Relaxed structures: SnSi4GeC4

In SnSi4GeC4, every Sn atom was replaced by Nb, Ta or Pb. Each began in the structure of SnSi4GeC4, and the atoms and the lattice relaxed within its symmetry.

SnSi4GeC4 (Cm), relaxed in N12 (VASP):
{"group": "Cm", "cell": {"a": 17.237, "b": 3.206, "c": 4.733, "beta": 105.43}, "sites": [["C", "2a", 0.1025, 0, 0.3752], ["C", "2a", 0.3115, 0, 0.5713], ["C", "2a", 0.3938, 0.5, 0.1514], ["C", "2a", 0.4917, 0, 0.6739], ["Ge", "2a", 0.1986, 0.5, 0.9548], ["Si", "2a", 0.086, 0.5, 0.5623], ["Si", "2a", 0.206, 0, 0.3094], ["Si", "2a", 0.3138, 0.5, 0.7948], ["Si", "2a", 0.3957, 0, 0.3766], ["Sn", "2a", 0.0004, 0, 0.9802]]}

NbSi4GeC4 (Cm), relaxed in PBEsol (our DFT code):
{"group": "Cm", "cell": {"a": 17.202, "b": 3.11, "c": 4.847, "beta": 104.55}, "sites": [["C", "2a", 0.1041, 0, 0.3752], ["C", "2a", 0.3113, 0, 0.5651], ["C", "2a", 0.3961, 0.5, 0.1437], ["C", "2a", 0.4876, 0, 0.6832], ["Ge", "2a", 0.1959, 0.5, 0.9402], ["Nb", "2a", 0.004, 0, 0.006], ["Si", "2a", 0.0784, 0.5, 0.5496], ["Si", "2a", 0.2068, 0, 0.3193], ["Si", "2a", 0.3175, 0.5, 0.7948], ["Si", "2a", 0.3981, 0, 0.3728]]}

NbSi4GeC4 (Cm), relaxed in HSE06 (our DFT code):
{"group": "Cm", "cell": {"a": 17.173, "b": 3.107, "c": 4.854, "beta": 104.33}, "sites": [["C", "2a", 0.1046, 0, 0.3771], ["C", "2a", 0.311, 0, 0.5643], ["C", "2a", 0.3956, 0.5, 0.142], ["C", "2a", 0.4877, 0, 0.68], ["Ge", "2a", 0.1958, 0.5, 0.9419], ["Nb", "2a", 0.0038, 0, 0.0083], ["Si", "2a", 0.0791, 0.5, 0.5509], ["Si", "2a", 0.2069, 0, 0.3186], ["Si", "2a", 0.3169, 0.5, 0.794], ["Si", "2a", 0.3985, 0, 0.3729]]}

TaSi4GeC4 (Cm), relaxed in PBEsol (our DFT code):
{"group": "Cm", "cell": {"a": 17.159, "b": 3.124, "c": 4.837, "beta": 104.61}, "sites": [["C", "2a", 0.1035, 0, 0.3717], ["C", "2a", 0.3116, 0, 0.5671], ["C", "2a", 0.3971, 0.5, 0.146], ["C", "2a", 0.4882, 0, 0.6886], ["Ge", "2a", 0.1953, 0.5, 0.9394], ["Si", "2a", 0.0775, 0.5, 0.5431], ["Si", "2a", 0.207, 0, 0.3194], ["Si", "2a", 0.3173, 0.5, 0.7965], ["Si", "2a", 0.3986, 0, 0.3743], ["Ta", "2a", 0.0038, 0, 0.0039]]}

TaSi4GeC4 (Cm), relaxed in HSE06 (our DFT code):
{"group": "Cm", "cell": {"a": 17.13, "b": 3.121, "c": 4.845, "beta": 104.33}, "sites": [["C", "2a", 0.1043, 0, 0.3752], ["C", "2a", 0.3113, 0, 0.5656], ["C", "2a", 0.3964, 0.5, 0.1437], ["C", "2a", 0.488, 0, 0.6849], ["Ge", "2a", 0.1952, 0.5, 0.941], ["Si", "2a", 0.078, 0.5, 0.5446], ["Si", "2a", 0.207, 0, 0.3187], ["Si", "2a", 0.3168, 0.5, 0.7948], ["Si", "2a", 0.399, 0, 0.3739], ["Ta", "2a", 0.0041, 0, 0.0075]]}

PbSi4GeC4 (Cm), relaxed in PBEsol (our DFT code):
{"group": "Cm", "cell": {"a": 17.516, "b": 3.271, "c": 4.836, "beta": 105.19}, "sites": [["C", "2a", 0.1076, 0, 0.3913], ["C", "2a", 0.3108, 0, 0.5736], ["C", "2a", 0.3893, 0.5, 0.1517], ["C", "2a", 0.4911, 0, 0.6529], ["Ge", "2a", 0.1983, 0.5, 0.9591], ["Pb", "2a", 0.0012, 0, 0.9809], ["Si", "2a", 0.0878, 0.5, 0.5658], ["Si", "2a", 0.2077, 0, 0.3047], ["Si", "2a", 0.3125, 0.5, 0.796], ["Si", "2a", 0.3937, 0, 0.3741]]}

PbSi4GeC4 (Cm), relaxed in N12 (VASP):
{"group": "Cm", "cell": {"a": 17.399, "b": 3.228, "c": 4.796, "beta": 105.18}, "sites": [["C", "2a", 0.1086, 0, 0.3941], ["C", "2a", 0.3117, 0, 0.5747], ["C", "2a", 0.3881, 0.5, 0.1506], ["C", "2a", 0.491, 0, 0.6473], ["Ge", "2a", 0.1979, 0.5, 0.9591], ["Pb", "2a", 0.0011, 0, 0.9811], ["Si", "2a", 0.0876, 0.5, 0.5645], ["Si", "2a", 0.2084, 0, 0.3116], ["Si", "2a", 0.3121, 0.5, 0.7943], ["Si", "2a", 0.3936, 0, 0.3726]]}

PbSi4GeC4 (Cm), relaxed in HSE06 (our DFT code):
{"group": "Cm", "cell": {"a": 17.484, "b": 3.274, "c": 4.827, "beta": 105.3}, "sites": [["C", "2a", 0.1066, 0, 0.3877], ["C", "2a", 0.3106, 0, 0.5733], ["C", "2a", 0.3902, 0.5, 0.1518], ["C", "2a", 0.4915, 0, 0.6568], ["Ge", "2a", 0.1984, 0.5, 0.9597], ["Pb", "2a", 0.0011, 0, 0.9802], ["Si", "2a", 0.0878, 0.5, 0.5658], ["Si", "2a", 0.2072, 0, 0.3029], ["Si", "2a", 0.3125, 0.5, 0.7967], ["Si", "2a", 0.3941, 0, 0.3751]]}
